Relaxed structures: SiS2

In SiS2, every S atom was replaced by O, Se or Te. Each began in the structure of SiS2, and the atoms and the lattice relaxed within its symmetry.

SiO2 (I4/mcm), relaxed in PBE+D3(BJ) (VASP):
{"group": "I4/mcm", "cell": {"a": 5.702, "c": 4.728}, "sites": [["O", "8h", 0.1468, 0.3532, 0.5], ["Si", "4b", 0, 0.5, 0.25]]}

SiSe2 (Ibam), relaxed in PBE+D3(BJ) (VASP):
{"group": "Ibam", "cell": {"a": 5.858, "b": 9.49, "c": 5.839}, "sites": [["Se", "8j", 0.2229, 0.1264, 0], ["Si", "4a", 0, 0, 0.25]]}

SiSe2 (Ibam), relaxed in rev-vdW-DF2 (CP2K):
{"group": "Ibam", "cell": {"a": 5.941, "b": 9.634, "c": 5.903}, "sites": [["Se", "8j", 0.2197, 0.1249, 0], ["Si", "4a", 0, 0, 0.25]]}

SiTe2 (Ibam), relaxed in PBE+D3(BJ) (VASP):
{"group": "Ibam", "cell": {"a": 6.581, "b": 9.175, "c": 6.351}, "sites": [["Si", "4a", 0, 0, 0.25], ["Te", "8j", 0.2314, 0.1384, 0.5]]}

SiTe2 (Ibam), relaxed in LDA (GPAW):
{"group": "Ibam", "cell": {"a": 6.618, "b": 8.916, "c": 6.286}, "sites": [["Si", "4a", 0, 0, 0.25], ["Te", "8j", 0.2272, 0.1422, 0]]}

SiTe2 (Ibam), relaxed in r2SCAN+rVV10 (VASP):
{"group": "Ibam", "cell": {"a": 6.805, "b": 9.505, "c": 6.446}, "sites": [["Si", "4a", 0, 0, 0.25], ["Te", "8j", 0.2183, 0.1324, 0.5]]}

SiTe2 (Ibam), relaxed in rev-vdW-DF2 (CP2K):
{"group": "Ibam", "cell": {"a": 6.694, "b": 9.502, "c": 6.469}, "sites": [["Si", "4a", 0, 0, 0.25], ["Te", "8j", 0.2269, 0.1341, 0.5]]}

SiSe2 (Ibam), held on the lattice of SiS2, relaxed in PBE+D3(BJ) (VASP):
{"group": "Ibam", "cell": {"a": 5.393, "b": 9.554, "c": 5.52}, "sites": [["Se", "8j", 0.2429, 0.1313, 0], ["Si", "4a", 0, 0, 0.25]]}

SiSe2 (Ibam), held on the lattice of SiS2, relaxed in rev-vdW-DF2 (CP2K):
{"group": "Ibam", "cell": {"a": 5.432, "b": 9.606, "c": 5.558}, "sites": [["Se", "8j", 0.2416, 0.1309, 0], ["Si", "4a", 0, 0, 0.25]]}
